Relaxed structures: KHgSe

The outermost plane of K on both faces of a (001) film of KHgSe was replaced by Rb, Cs or Tl. The film has 6 atoms in its cell. They relaxed, at the in-plane lattice that an earlier step gave it.

A (001) film of KHgSe, about 7 Å thick (on the ordered crystal's own axes), relaxed in PBEsol (VASP):
6
Lattice="4.4457 0 0 -2.2229 5.6338 0 0 0 17.4264" pbc="T T F"
K 0 2.317 6.584
Se 2.223 4.653 6.974
Hg 2.223 0.073 8.25
Hg 2.223 2.669 9.177
Se 0 3.723 10.452
K 0 0.425 10.843

A (001) film of KHgSe, about 7 Å thick (on the ordered crystal's own axes), relaxed in optB88-vdW (SIESTA):
6
Lattice="4.4457 0 0 -2.2229 5.6338 0 0 0 17.4264" pbc="T T F"
K 0 2.285 6.558
Se 2.223 4.631 6.867
Hg 2.223 0.062 8.251
Hg 2.223 2.68 9.175
Se 0 3.745 10.559
K 0 0.458 10.868

A (001) film of KHgSe, about 7 Å thick (on the ordered crystal's own axes), with Rb for the outermost K, relaxed in PBEsol (VASP):
6
Lattice="4.4457 0 0 -2.2229 5.6338 0 0 0 17.2619" pbc="T T F"
Rb 0 2.287 6.302
Se 2.223 4.646 6.91
Hg 2.223 0.068 8.201
Hg 2.223 2.675 9.061
Se 0 3.73 10.352
Rb 0 0.455 10.96

A (001) film of KHgSe, about 7 Å thick (on the ordered crystal's own axes), with Rb for the outermost K, relaxed in optB88-vdW (SIESTA):
6
Lattice="4.4457 0 0 -2.2229 5.6338 0 0 0 17.2619" pbc="T T F"
Rb 0 2.254 6.263
Se 2.223 4.624 6.812
Hg 2.223 0.057 8.207
Hg 2.223 2.685 9.055
Se 0 3.753 10.45
Rb 0 0.488 10.999

A (001) film of KHgSe, about 7 Å thick (on the ordered crystal's own axes), with Cs for the outermost K, relaxed in PBEsol (VASP):
6
Lattice="4.4457 0 0 -2.2229 5.6338 0 0 0 17.2619" pbc="T T F"
Cs 0 2.269 6.053
Se 2.223 4.642 6.945
Hg 2.223 0.066 8.239
Hg 2.223 2.676 9.023
Se 0 3.734 10.317
Cs 0 0.473 11.209

A (001) film of KHgSe, about 7 Å thick (on the ordered crystal's own axes), with Cs for the outermost K, relaxed in optB88-vdW (SIESTA):
6
Lattice="4.4457 0 0 -2.2229 5.6338 0 0 0 17.2619" pbc="T T F"
Cs 0 2.232 5.999
Se 2.223 4.619 6.861
Hg 2.223 0.058 8.251
Hg 2.223 2.684 9.01
Se 0 3.757 10.401
Cs 0 0.51 11.263

A (001) film of KHgSe, about 7 Å thick (on the ordered crystal's own axes), with Tl for the outermost K, relaxed in PBEsol (VASP):
6
Lattice="4.4457 0 0 -2.2229 5.6338 0 0 0 17.2619" pbc="T T F"
Tl 0 2.358 6.676
Se 2.223 4.658 6.911
Hg 2.223 0.065 8.18
Hg 2.223 2.677 9.082
Se 0 3.718 10.351
Tl 0 0.384 10.585

A (001) film of KHgSe, about 7 Å thick (on the ordered crystal's own axes), with Tl for the outermost K, relaxed in optB88-vdW (SIESTA):
6
Lattice="4.4457 0 0 -2.2229 5.6338 0 0 0 17.2619" pbc="T T F"
Tl 0 2.276 6.471
Se 2.223 4.624 6.823
Hg 2.223 0.049 8.221
Hg 2.223 2.693 9.041
Se 0 3.753 10.439
Tl 0 0.467 10.791
